Relaxed structures: LaScTa2O8

A uniaxial stress strained LaScTa2O8 along [001]. Positive strain is tensile. Indices refer to the conventional cell of the ordered crystal (Cm). The atoms and the rest of the lattice relaxed, so that the only stress is the imposed one.

LaScTa2O8 (Cm), -1.5% uniaxial strain along [001], relaxed in PBEsol (VASP):
{"group": "Cm", "cell": {"a": 15.023, "b": 3.898, "c": 5.405, "beta": 93.7}, "sites": [["La", "2a", 0.3157, 0.5, 0.6556], ["O", "2a", 0.0184, 0.5, 0.0452], ["O", "2a", 0.1013, 0, 0.7944], ["O", "2a", 0.1626, 0.5, 0.4596], ["O", "2a", 0.2004, 0.5, 0.9694], ["O", "2a", 0.2951, 0, 0.4047], ["O", "2a", 0.3239, 0, 0.9343], ["O", "2a", 0.403, 0.5, 0.2468], ["O", "2a", 0.4706, 0, 0.5605], ["Sc", "2a", 0.2038, 0, 0.1205], ["Ta", "2a", 0.0886, 0.5, 0.7272], ["Ta", "2a", 0.4165, 0, 0.2151]]}

LaScTa2O8 (Cm), -0.75% uniaxial strain along [001], relaxed in PBEsol (VASP):
{"group": "Cm", "cell": {"a": 14.994, "b": 3.895, "c": 5.446, "beta": 93.8}, "sites": [["La", "2a", 0.3156, 0.5, 0.6537], ["O", "2a", 0.0182, 0.5, 0.0444], ["O", "2a", 0.1009, 0, 0.7958], ["O", "2a", 0.1624, 0.5, 0.463], ["O", "2a", 0.2005, 0.5, 0.9695], ["O", "2a", 0.2949, 0, 0.4028], ["O", "2a", 0.3244, 0, 0.9342], ["O", "2a", 0.4034, 0.5, 0.2491], ["O", "2a", 0.4705, 0, 0.5597], ["Sc", "2a", 0.2042, 0, 0.1178], ["Ta", "2a", 0.0883, 0.5, 0.7279], ["Ta", "2a", 0.4166, 0, 0.2152]]}

LaScTa2O8 (Cm), +0.75% uniaxial strain along [001], relaxed in PBEsol (VASP):
{"group": "Cm", "cell": {"a": 14.93, "b": 3.889, "c": 5.528, "beta": 94.05}, "sites": [["La", "2a", 0.3154, 0.5, 0.6497], ["O", "2a", 0.0179, 0.5, 0.0438], ["O", "2a", 0.1001, 0, 0.7985], ["O", "2a", 0.1621, 0.5, 0.4706], ["O", "2a", 0.2009, 0.5, 0.9694], ["O", "2a", 0.2944, 0, 0.3986], ["O", "2a", 0.3254, 0, 0.9341], ["O", "2a", 0.4042, 0.5, 0.2531], ["O", "2a", 0.4701, 0, 0.5587], ["Sc", "2a", 0.2049, 0, 0.1121], ["Ta", "2a", 0.0875, 0.5, 0.7295], ["Ta", "2a", 0.417, 0, 0.2152]]}

LaScTa2O8 (Cm), +1.5% uniaxial strain along [001], relaxed in PBEsol (VASP):
{"group": "Cm", "cell": {"a": 14.898, "b": 3.887, "c": 5.57, "beta": 94.19}, "sites": [["La", "2a", 0.3154, 0.5, 0.6476], ["O", "2a", 0.0179, 0.5, 0.044], ["O", "2a", 0.0996, 0, 0.7998], ["O", "2a", 0.1619, 0.5, 0.4746], ["O", "2a", 0.201, 0.5, 0.9691], ["O", "2a", 0.2941, 0, 0.3963], ["O", "2a", 0.326, 0, 0.9339], ["O", "2a", 0.4046, 0.5, 0.255], ["O", "2a", 0.4698, 0, 0.5585], ["Sc", "2a", 0.2054, 0, 0.1088], ["Ta", "2a", 0.0871, 0.5, 0.7304], ["Ta", "2a", 0.4172, 0, 0.2153]]}

LaScTa2O8 (Cm), +1.5% uniaxial strain along [001], other dimensions held, relaxed in PBEsol (VASP):
{"group": "Cm", "cell": {"a": 14.963, "b": 3.892, "c": 5.57, "beta": 93.98}, "sites": [["La", "2a", 0.3146, 0.5, 0.6478], ["O", "2a", 0.017, 0.5, 0.0423], ["O", "2a", 0.1001, 0, 0.8005], ["O", "2a", 0.1622, 0.5, 0.4753], ["O", "2a", 0.2007, 0.5, 0.9694], ["O", "2a", 0.2944, 0, 0.3967], ["O", "2a", 0.326, 0, 0.9342], ["O", "2a", 0.4042, 0.5, 0.255], ["O", "2a", 0.471, 0, 0.5564], ["Sc", "2a", 0.2059, 0, 0.1088], ["Ta", "2a", 0.0871, 0.5, 0.7309], ["Ta", "2a", 0.417, 0, 0.2157]]}
